Computed properties of Sr3Fe2O4Br2 (I4/mmm)

Sr3Fe2O4Br2 was modelled from Sr3Fe2O4Cl2 (I4/mmm) by replacing Cl by Br.

Method
Our DFT code relaxed the cell in r2SCAN, with our DFT code's soft PAW datasets, plane waves to 500 eV, Gaussian smearing of 0.1 eV. A copy was also relaxed with PBEsol (our DFT code) and the machine-learned potential PET-OMat-S.

Computing times, on virtual CPUs of a shared AMD EPYC server
Method | k-points | One run
r2SCAN (our DFT code) | 8×8×8 | 2.4 min on 1 CPU
PBEsol (our DFT code) | 8×8×8 | 97 s on 1 CPU
r2SCAN+rVV10 (our DFT code) | 8×8×8 | 55 s on 2 CPUs
HSEsol (our DFT code) | 8×8×8 | 66 s on 16 CPUs
HSE06 (VASP) | 5×5×5 | not given
PET-OMat-S | n/a | under 1 s on 1 CPU
PBEsol+DMFT (w2dynamics) | 10×10×10 | not given
One run is the wall time to compute the 11-atom cell from scratch, at fixed geometry with those k-points, plus any analysis of its bands, orbitals and charges, which differs between methods. DMFT's k-points and times are for primitive cells, which can have fewer atoms, and one run covers its bands and all the iterations of its loop.

r2SCAN tends to overstate a metal's moments. The formation energy's elemental references include the Br2 molecule. Bulk Sr3Fe2O4Br2 was computed with parallel spins. At its relaxed geometry under PBEsol, the lower of two antiparallel starts ends within 15 meV per magnetic atom, so the true order is left open. That test may not hold for r2SCAN, which finds much larger moments. A review of the runs doubts the band gap from HSE06 (our DFT code), HSEsol (our DFT code) and HSE06 (VASP), as the run may have ended in a false, metastable or unconverged electronic or spin state.

Properties
Property | Method and value
Formation energy (eV/atom) | r2SCAN gives −2.294, PBEsol gives −2.080
Spin moment per atom (μB) | r2SCAN gives 0.70, PBEsol gives 0.58
Volume per atom (Å³) | r2SCAN gives 17.65, PBEsol gives 17.05, PET-OMat-S gives 19.33
Bulk modulus (GPa) | r2SCAN gives 43, PBEsol gives 37, PET-OMat-S gives 38

It has no band gap in r2SCAN, and the states at the Fermi level are mainly Fe d. It has none in HSEsol either. The hybrid HSE06 in our DFT code has no result, as its electronic state failed the program's own checks. Dynamical mean-field theory (PBEsol+DMFT in w2dynamics; U = 7.2 eV and J = 0.82 eV on Fe d; a static U of 3 eV on Br p and 8 eV on O p) describes the paramagnet at 600 K. Such results depend on U and J, and a gap is typically 0.6 eV off. The paramagnet is an insulator, whose states are 77% Fe d just below the gap and 86% just above. It has a gap of about 2.0 eV and unscreened d moments of up to 3.8 μB.

Stability
At 0 K, PBEsol finds no imaginary vibration at the zone centre.

Structure
{"space_group": "I4/mmm (No. 139)", "abc_angstrom": [4.014, 4.014, 24.102], "angles": [90, 90, 90], "sites": [["O", "8g", 0, 0.5, 0.069], ["Br", "4e", 0, 0, 0.3053], ["Fe", "4e", 0, 0, 0.4411], ["Sr", "2a", 0, 0, 0], ["Sr", "4e", 0, 0, 0.1377]]}